Relaxed structures: ZrTiAs

The outermost plane of Ti on both faces of a (100) film of ZrTiAs was replaced by Sc, V or Ta. The film has 24 atoms in its cell. They relaxed, at the in-plane lattice that an earlier step gave it.

A (100) film of ZrTiAs, about 8 Å thick, relaxed in PBEsol:
24
Lattice="14.7369 0 0 0 3.7419 0 0 0 18.6129" pbc="T T F"
Ti 0 0 6.38
As 1.934 1.871 6.402
As 12.803 1.871 6.402
Ti 7.368 0 6.522
Zr 4.756 1.871 6.666
Zr 9.981 1.871 6.666
Zr 2.653 0 8.292
Zr 12.084 0 8.292
Ti 0 1.871 8.26
As 5.479 0 8.436
As 9.258 0 8.436
Ti 7.368 1.871 8.434
Ti 0 0 10.179
As 1.889 1.871 10.177
As 12.847 1.871 10.177
Zr 4.715 1.871 10.321
Zr 10.022 1.871 10.321
Ti 7.368 0 10.352
Zr 2.612 0 11.947
Zr 12.125 0 11.947
Ti 0 1.871 12.091
As 5.434 0 12.211
As 9.302 0 12.211
Ti 7.368 1.871 12.233

A (100) film of ZrTiAs, about 8 Å thick, relaxed in r2SCAN:
24
Lattice="14.7369 0 0 0 3.7419 0 0 0 18.6129" pbc="T T F"
Ti 0 0 6.314
As 1.947 1.871 6.358
As 12.79 1.871 6.358
Ti 7.368 0 6.451
Zr 4.773 1.871 6.601
Zr 9.964 1.871 6.601
Ti 0 1.871 8.217
Zr 2.657 0 8.276
Zr 12.08 0 8.276
As 5.488 0 8.424
As 9.248 0 8.424
Ti 7.368 1.871 8.419
Ti 0 0 10.194
As 1.88 1.871 10.189
As 12.857 1.871 10.189
Zr 4.712 1.871 10.337
Zr 10.025 1.871 10.337
Ti 7.368 0 10.395
Zr 2.595 0 12.012
Zr 12.142 0 12.012
Ti 0 1.871 12.162
As 5.422 0 12.255
As 9.315 0 12.255
Ti 7.368 1.871 12.299

A (100) film of ZrTiAs, about 8 Å thick, with Sc for the outermost Ti, spin-polarized, relaxed in PBEsol:
24
Lattice="14.7369 0 0 0 3.7419 0 0 0 18.8522" pbc="T T F"
Sc 0 0 6.254
Sc 7.368 0 6.302
As 1.946 1.871 6.58
As 12.791 1.871 6.58
Zr 4.655 1.871 6.767
Zr 10.082 1.871 6.767
Ti 0 1.871 8.431
Zr 2.646 0 8.469
As 5.508 0 8.488
As 9.229 0 8.488
Zr 12.091 0 8.469
Ti 7.368 1.871 8.461
Ti 0 0 10.391
Ti 7.368 0 10.421
As 1.861 1.871 10.364
Zr 4.722 1.871 10.383
Zr 10.015 1.871 10.383
As 12.876 1.871 10.364
Zr 2.714 0 12.085
Zr 12.023 0 12.085
As 5.422 0 12.272
As 9.315 0 12.272
Sc 0 1.871 12.55
Sc 7.368 1.871 12.598

A (100) film of ZrTiAs, about 8 Å thick, with Sc for the outermost Ti, spin-polarized, relaxed in r2SCAN (doubtful):
24
Lattice="14.7369 0 0 0 3.7419 0 0 0 18.8522" pbc="T T F"
Sc 0 0 6.168
Sc 7.368 0 6.223
As 1.952 1.871 6.515
As 12.785 1.871 6.515
Zr 4.672 1.871 6.714
Zr 10.065 1.871 6.714
Zr 2.637 0 8.449
Zr 12.1 0 8.449
Ti 0 1.871 8.379
As 5.493 0 8.467
As 9.244 0 8.467
Ti 7.368 1.871 8.46
Ti 0 0 10.393
As 1.876 1.871 10.385
Zr 4.732 1.871 10.403
Zr 10.005 1.871 10.403
As 12.861 1.871 10.385
Ti 7.368 0 10.474
Zr 2.696 0 12.138
Zr 12.041 0 12.138
As 5.416 0 12.337
As 9.321 0 12.337
Sc 0 1.871 12.63
Sc 7.368 1.871 12.684

A (100) film of ZrTiAs, about 8 Å thick, with V for the outermost Ti, spin-polarized, relaxed in PBEsol:
24
Lattice="14.7369 0 0 0 3.7419 0 0 0 18.8522" pbc="T T F"
As 1.901 1.871 6.508
As 12.836 1.871 6.508
V 0 0 6.701
V 7.368 0 6.747
Zr 4.759 1.871 6.795
Zr 9.977 1.871 6.795
Zr 2.64 0 8.416
Zr 12.097 0 8.416
Ti 0 1.871 8.391
Ti 7.368 1.871 8.524
As 5.453 0 8.556
As 9.284 0 8.556
Ti 0 0 10.328
As 1.916 1.871 10.296
As 12.821 1.871 10.296
Zr 4.729 1.871 10.437
Zr 10.008 1.871 10.437
Ti 7.368 0 10.461
Zr 2.609 0 12.057
Zr 12.128 0 12.057
V 0 1.871 12.105
V 7.368 1.871 12.151
As 5.468 0 12.344
As 9.269 0 12.344

A (100) film of ZrTiAs, about 8 Å thick, with V for the outermost Ti, spin-polarized, relaxed in r2SCAN (doubtful):
24
Lattice="14.7369 0 0 0 3.7419 0 0 0 18.8522" pbc="T T F"
V 0 0 6.549
V 7.368 0 6.527
As 1.934 1.871 6.462
As 12.803 1.871 6.462
Zr 4.741 1.871 6.74
Zr 9.996 1.871 6.74
Ti 0 1.871 8.341
Zr 2.653 0 8.401
Zr 12.084 0 8.401
As 5.481 0 8.54
As 9.256 0 8.54
Ti 7.368 1.871 8.474
As 1.887 1.871 10.313
As 12.85 1.871 10.313
Ti 0 0 10.378
Ti 7.368 0 10.512
Zr 4.716 1.871 10.451
Zr 10.021 1.871 10.451
Zr 2.628 0 12.112
Zr 12.109 0 12.112
V 0 1.871 12.326
V 7.368 1.871 12.303
As 5.435 0 12.39
As 9.302 0 12.39

A (100) film of ZrTiAs, about 8 Å thick, with Ta for the outermost Ti, relaxed in PBEsol:
24
Lattice="14.7369 0 0 0 3.7419 0 0 0 18.8522" pbc="T T F"
As 1.964 1.871 6.436
As 12.773 1.871 6.436
Ta 0 0 6.512
Ta 7.368 0 6.715
Zr 4.902 1.871 6.778
Zr 9.835 1.871 6.778
Ti 0 1.871 8.342
Zr 2.645 0 8.359
Zr 12.092 0 8.359
As 5.438 0 8.626
As 9.299 0 8.626
Ti 7.368 1.871 8.638
Ti 0 0 10.214
As 1.931 1.871 10.226
As 12.806 1.871 10.226
Ti 7.368 0 10.51
Zr 4.724 1.871 10.493
Zr 10.013 1.871 10.493
Zr 2.466 0 12.074
Zr 12.27 0 12.074
Ta 0 1.871 12.137
Ta 7.368 1.871 12.34
As 5.405 0 12.416
As 9.332 0 12.416

A (100) film of ZrTiAs, about 8 Å thick, with Ta for the outermost Ti, relaxed in r2SCAN:
24
Lattice="14.7369 0 0 0 3.7419 0 0 0 18.8522" pbc="T T F"
As 1.978 1.871 6.404
As 12.759 1.871 6.404
Ta 0 0 6.476
Ta 7.368 0 6.66
Zr 4.898 1.871 6.698
Zr 9.839 1.871 6.698
Ti 0 1.871 8.318
Zr 2.641 0 8.358
Zr 12.096 0 8.358
As 5.44 0 8.597
As 9.297 0 8.597
Ti 7.368 1.871 8.612
Ti 0 0 10.24
As 1.928 1.871 10.255
As 12.809 1.871 10.255
Ti 7.368 0 10.535
Zr 4.727 1.871 10.494
Zr 10.01 1.871 10.494
Zr 2.47 0 12.154
Zr 12.266 0 12.154
Ta 0 1.871 12.193
As 5.391 0 12.448
As 9.346 0 12.448
Ta 7.368 1.871 12.376
